Relaxed structures from a DFT study of S on O's site in Ga2O3 (C2/m)

They can include metastable forms and reference structures, such as a clean host or a free molecule. Learned potentials proposed many of the starting structures, and made any amorphous part.

A periodic cell (Ga32O47S, charge +2), relaxed in DD-RSH-CAM:
80
Lattice="7.5168 1.5199 -5.6385 -6.1282 7.5993 -0.0024 4.7396 7.5993 5.6432" pbc="T T T"
O 3.473 6.124 -5.211
Ga 5.368 5.904 -4.792
Ga 5.277 2.999 -4.599
O 1.04 7.524 -4.354
Ga 1.936 9.082 -4.446
O 7.194 3.047 -4.31
Ga 8.216 4.538 -3.954
Ga 2.094 6.067 -3.94
O 5.006 4.556 -3.467
O 5.007 1.498 -3.444
O 4.517 8.113 -3.031
S 3.114 8.86 -2.542
O 2.51 3.015 -2.226
O 2.49 5.986 -2.156
O 8.632 7.614 -2.192
O 2.494 12.167 -2.169
Ga 5.433 4.555 -1.684
Ga -0.654 9.119 -1.687
Ga 5.423 10.682 -1.669
Ga -0.683 6.063 -1.628
O 6.4 6.098 -1.411
O 0.307 7.591 -1.364
Ga 5.484 7.639 -1.412
O 0.358 10.633 -1.433
O 0.259 4.528 -1.318
O 6.422 9.171 -1.325
O 6.411 12.185 -1.344
Ga 2.231 1.503 -1.13
Ga 2.185 4.481 -1.027
Ga 8.336 6.118 -1.043
Ga 8.337 9.138 -1.048
Ga 2.159 7.427 -0.914
Ga 2.172 10.81 -0.836
O 4.102 4.542 -0.37
O -2.008 9.145 -0.414
O 10.211 9.12 -0.365
O 4.064 13.672 -0.359
O 4.079 10.671 -0.346
O -2.007 6.068 -0.246
O 4.08 7.559 -0.248
O -4.037 7.617 0.211
O 2.02 9.128 0.298
O 2.04 3.035 0.38
O 2.02 6.033 0.419
O 8.156 7.601 0.356
O 8.168 10.644 0.362
O 2.033 12.22 0.43
Ga -2.166 7.734 0.946
Ga -2.173 10.698 1.029
Ga 3.935 6.071 1.102
Ga 3.921 9.12 1.069
Ga 3.965 12.179 1.081
Ga 3.879 15.16 1.054
O -0.25 10.657 1.328
O -0.342 4.547 1.426
O 5.84 6.089 1.379
O -0.318 7.578 1.389
O 5.83 9.105 1.371
O 5.853 12.158 1.38
Ga 0.676 9.115 1.643
Ga 6.809 10.629 1.639
Ga 0.664 6.059 1.688
Ga 6.829 7.598 1.661
Ga 0.677 12.178 1.711
O 3.634 4.574 2.233
O 3.543 7.609 2.208
O -2.433 9.191 2.162
O 3.602 10.635 2.193
O 3.606 13.664 2.246
O 1.109 9.117 3.413
O 1.206 15.17 3.397
O 1.131 12.158 3.478
Ga 4.004 7.599 3.949
Ga 4.072 10.601 3.95
Ga -2.082 12.186 4.019
O 5.037 9.081 4.272
O -1.097 13.713 4.288
Ga 0.781 10.61 4.57
Ga 0.827 13.682 4.569
O 2.686 10.587 5.208

A periodic cell (Ga32O47S, charge +1, net moment 1 μB), relaxed in DD-RSH-CAM:
80
Lattice="7.5168 1.5199 -5.6385 -6.1282 7.5993 -0.0024 4.7396 7.5993 5.6432" pbc="T T T"
O 3.438 6.11 -5.258
Ga 5.272 3.061 -4.597
Ga 5.32 6.079 -4.604
Ga 1.922 9.123 -4.501
O 7.179 3.088 -4.357
O 1.061 7.556 -4.35
Ga 8.218 4.555 -3.959
Ga 2.108 6.089 -3.95
O 5.032 1.523 -3.441
O 4.987 4.57 -3.429
O 5.019 7.624 -3.435
S 2.807 9.125 -2.434
O 2.531 3.011 -2.214
O 2.501 6.017 -2.159
O 8.639 7.63 -2.189
O 2.497 12.215 -2.175
Ga 5.432 4.559 -1.659
Ga -0.659 6.066 -1.655
Ga -0.664 9.116 -1.666
Ga 5.446 7.593 -1.644
Ga 5.454 10.655 -1.638
O 0.34 7.598 -1.383
O 0.325 10.64 -1.385
O 0.293 4.533 -1.348
O 6.414 6.077 -1.349
O 6.408 9.122 -1.345
O 6.42 12.174 -1.35
Ga 2.236 1.496 -1.11
Ga 2.2 4.486 -1.03
Ga 8.328 6.132 -1.037
Ga 8.322 9.14 -1.035
Ga 2.185 7.426 -0.879
Ga 2.176 10.809 -0.889
O 4.093 4.528 -0.359
O -2.009 6.082 -0.372
O -2.006 9.109 -0.377
O 10.218 9.128 -0.371
O 4.071 13.681 -0.361
O 4.101 7.554 -0.331
O 4.105 10.682 -0.325
O -4.048 7.597 0.205
O 2.05 3.003 0.381
O 2.044 6.019 0.417
O 8.169 7.613 0.361
O 2.048 9.121 0.355
O 8.16 10.641 0.374
O 2.044 12.197 0.42
Ga -2.157 7.595 1.006
Ga -2.191 10.626 1.041
Ga 3.892 15.187 1.045
Ga 3.957 6.045 1.069
Ga 3.94 9.126 1.052
Ga 3.97 12.174 1.084
O -0.255 7.596 1.342
O -0.292 4.548 1.382
O 5.844 6.074 1.378
O 5.834 9.12 1.367
O -0.274 10.63 1.354
O 5.865 12.173 1.391
Ga 6.813 7.6 1.631
Ga 0.671 6.062 1.691
Ga 0.703 9.117 1.671
Ga 6.811 10.638 1.66
Ga 0.671 12.157 1.687
O 3.638 4.54 2.221
O 3.578 7.594 2.174
O -2.503 9.088 2.209
O 3.618 10.636 2.218
O 3.628 13.68 2.221
O 1.115 9.13 3.447
O 1.128 12.153 3.446
O 1.175 15.188 3.374
Ga 4.005 7.598 3.929
Ga 4.042 10.62 4.002
Ga -2.082 12.173 4.006
O 5.029 9.088 4.265
O -1.101 13.707 4.264
Ga 0.846 13.679 4.54
Ga 0.805 10.651 4.611
O 2.677 10.652 5.272

A periodic cell (Ga32O47S), relaxed in DD-RSH-CAM:
80
Lattice="7.5168 1.5199 -5.6385 -6.1282 7.5993 -0.0024 4.7396 7.5993 5.6432" pbc="T T T"
O 3.429 6.093 -5.261
Ga 5.283 3.048 -4.603
Ga 5.335 6.064 -4.618
O 7.191 3.071 -4.352
O 1.067 7.561 -4.348
Ga 1.989 9.116 -4.288
Ga 8.223 4.543 -3.966
Ga 2.1 6.089 -3.952
O 5.1 7.575 -3.478
O 5.03 1.515 -3.449
O 4.992 4.558 -3.438
S 2.964 9.12 -2.324
O 2.517 3.017 -2.209
O 2.506 6.017 -2.169
O 8.616 7.626 -2.196
O 2.491 12.215 -2.184
Ga 5.422 4.569 -1.661
Ga -0.684 6.064 -1.67
Ga 5.388 7.611 -1.661
Ga -0.665 9.114 -1.673
Ga 5.396 10.638 -1.66
O 0.284 4.54 -1.358
O 6.388 6.094 -1.356
O 0.302 7.583 -1.379
O 0.291 10.65 -1.377
O 6.392 12.158 -1.351
O 6.382 9.123 -1.35
Ga 2.226 1.498 -1.089
Ga 2.191 4.505 -1.028
Ga 8.303 6.122 -1.043
Ga 8.293 9.134 -1.036
Ga 2.17 7.479 -0.923
Ga 2.163 10.757 -0.931
O 4.084 4.536 -0.362
O -2.031 6.07 -0.394
O -2.019 9.11 -0.401
O 10.199 9.125 -0.373
O 4.061 13.693 -0.374
O 4.111 7.531 -0.284
O 4.115 10.709 -0.284
O -4.06 7.594 0.24
O 2.051 3.009 0.374
O 2.032 6.041 0.4
O 8.155 7.614 0.363
O 2.042 9.123 0.41
O 8.152 10.639 0.382
O 2.035 12.19 0.393
Ga -2.171 7.596 1.016
Ga -2.17 10.644 1.021
Ga 3.9 15.188 1.028
Ga 3.946 6.066 1.07
Ga 3.921 9.124 1.069
Ga 3.958 12.167 1.064
O -0.261 7.597 1.332
O -0.259 10.649 1.343
O -0.272 4.532 1.351
O 5.845 6.072 1.387
O 5.825 9.124 1.379
O 5.855 12.177 1.397
Ga 6.801 7.603 1.638
Ga 0.661 6.063 1.676
Ga 0.682 9.12 1.684
Ga 6.8 10.643 1.664
Ga 0.69 12.163 1.681
O 3.627 4.553 2.211
O 3.586 7.596 2.212
O -2.411 9.141 2.161
O 3.606 10.644 2.231
O 3.611 13.677 2.202
O 1.153 15.189 3.387
O 1.092 9.129 3.46
O 1.115 12.15 3.45
Ga 4.021 7.596 3.968
Ga 4.039 10.622 4.004
Ga -2.09 12.165 3.995
O 5.028 9.1 4.268
O -1.105 13.69 4.264
Ga 0.778 10.647 4.616
Ga 0.827 13.68 4.56
O 2.671 10.641 5.27
